Relaxed structures: CrOs3

In CrOs3, every Cr atom was replaced by Mo or W. Each began in the structure of CrOs3, and the atoms and the lattice relaxed within its symmetry.

CrOs3 (Pmmn), relaxed in r2SCAN:
{"group": "Pmmn", "origin": 2, "cell": {"a": 4.257, "b": 5.396, "c": 4.679}, "sites": [["Cr", "2a", 0.25, 0.25, 0.1629], ["Os", "2b", 0.25, 0.75, 0.1605], ["Os", "4e", 0.25, 0.5019, 0.6692]]}

MoOs3 (Pmmn), relaxed in PBEsol:
{"group": "Pmmn", "origin": 2, "cell": {"a": 4.353, "b": 5.487, "c": 4.762}, "sites": [["Mo", "2a", 0.25, 0.25, 0.163], ["Os", "2b", 0.25, 0.75, 0.1694], ["Os", "4e", 0.25, 0.501, 0.6649]]}

MoOs3 (Pmmn), relaxed in HSE06:
{"group": "Pmmn", "origin": 2, "cell": {"a": 4.337, "b": 5.482, "c": 4.764}, "sites": [["Mo", "2a", 0.25, 0.25, 0.1622], ["Os", "2b", 0.25, 0.75, 0.1697], ["Os", "4e", 0.25, 0.5017, 0.6652]]}

WOs3 (Pmmn), relaxed in PBEsol:
{"group": "Pmmn", "origin": 2, "cell": {"a": 4.366, "b": 5.499, "c": 4.771}, "sites": [["Os", "2b", 0.25, 0.75, 0.1689], ["Os", "4e", 0.25, 0.5003, 0.6649], ["W", "2a", 0.25, 0.25, 0.163]]}

WOs3 (Pmmn), relaxed in HSE06:
{"group": "Pmmn", "origin": 2, "cell": {"a": 4.354, "b": 5.495, "c": 4.774}, "sites": [["Os", "2b", 0.25, 0.75, 0.1693], ["Os", "4e", 0.25, 0.501, 0.6645], ["W", "2a", 0.25, 0.25, 0.1617]]}

MoOs3 (Pmmn), held on the lattice of CrOs3, relaxed in r2SCAN:
{"group": "Pmmn", "origin": 2, "cell": {"a": 4.257, "b": 5.396, "c": 4.678}, "sites": [["Mo", "2a", 0.25, 0.25, 0.163], ["Os", "2b", 0.25, 0.75, 0.1688], ["Os", "4e", 0.25, 0.5011, 0.6654]]}

MoOs3 (Pmmn), held on the lattice of CrOs3, relaxed in PBEsol:
{"group": "Pmmn", "origin": 2, "cell": {"a": 4.248, "b": 5.376, "c": 4.659}, "sites": [["Mo", "2a", 0.25, 0.25, 0.1635], ["Os", "2b", 0.25, 0.75, 0.1688], ["Os", "4e", 0.25, 0.501, 0.6656]]}

MoOs3 (Pmmn), held on the lattice of CrOs3, relaxed in HSE06:
{"group": "Pmmn", "origin": 2, "cell": {"a": 4.22, "b": 5.376, "c": 4.657}, "sites": [["Mo", "2a", 0.25, 0.25, 0.1629], ["Os", "2b", 0.25, 0.75, 0.169], ["Os", "4e", 0.25, 0.5015, 0.6659]]}
